Relaxed structures: Ca3GeO

In Ca3GeO, every Ca atom was replaced by Zn or Ba. Each began in the structure of Ca3GeO, and the atoms and the lattice relaxed within its symmetry.

Ca3GeO (Pm-3m), relaxed in r2SCAN (our DFT code):
{"group": "Pm-3m", "cell": {"a": 4.704}, "sites": [["Ca", "3c", 0, 0.5, 0.5], ["Ge", "1a", 0, 0, 0], ["O", "1b", 0.5, 0.5, 0.5]]}

Ca3GeO (Pm-3m), relaxed in LAK (VASP):
{"group": "Pm-3m", "cell": {"a": 4.747}, "sites": [["Ca", "3c", 0, 0.5, 0.5], ["Ge", "1a", 0, 0, 0], ["O", "1b", 0.5, 0.5, 0.5]]}

Zn3GeO (Pm-3m), unstable to distortion according to a learned potential, relaxed in r2SCAN (our DFT code):
{"group": "Pm-3m", "cell": {"a": 4.158}, "sites": [["Ge", "1a", 0, 0, 0], ["O", "1b", 0.5, 0.5, 0.5], ["Zn", "3c", 0, 0.5, 0.5]]}

Zn3GeO (Pm-3m), unstable to distortion according to a learned potential, relaxed in PBEsol (GPAW):
{"group": "Pm-3m", "cell": {"a": 4.151}, "sites": [["Ge", "1a", 0, 0, 0], ["O", "1b", 0.5, 0.5, 0.5], ["Zn", "3c", 0, 0.5, 0.5]]}

Zn3GeO (Pm-3m), unstable to distortion according to a learned potential, relaxed in HSE06 (our DFT code):
{"group": "Pm-3m", "cell": {"a": 4.183}, "sites": [["Ge", "1a", 0, 0, 0], ["O", "1b", 0.5, 0.5, 0.5], ["Zn", "3c", 0, 0.5, 0.5]]}

Zn3GeO (Pm-3m), unstable to distortion according to a learned potential, relaxed in LDA (SIESTA):
{"group": "Pm-3m", "cell": {"a": 4.102}, "sites": [["Ge", "1a", 0, 0, 0], ["O", "1b", 0.5, 0.5, 0.5], ["Zn", "3c", 0, 0.5, 0.5]]}

Ba3GeO (Pm-3m), unstable to distortion according to a learned potential, relaxed in LAK (VASP):
{"group": "Pm-3m", "cell": {"a": 5.437}, "sites": [["Ba", "3c", 0, 0.5, 0.5], ["Ge", "1a", 0, 0, 0], ["O", "1b", 0.5, 0.5, 0.5]]}

Ba3GeO (Pm-3m), unstable to distortion according to a learned potential, relaxed in HSE06 (our DFT code):
{"group": "Pm-3m", "cell": {"a": 5.372}, "sites": [["Ba", "3c", 0, 0.5, 0.5], ["Ge", "1a", 0, 0, 0], ["O", "1b", 0.5, 0.5, 0.5]]}
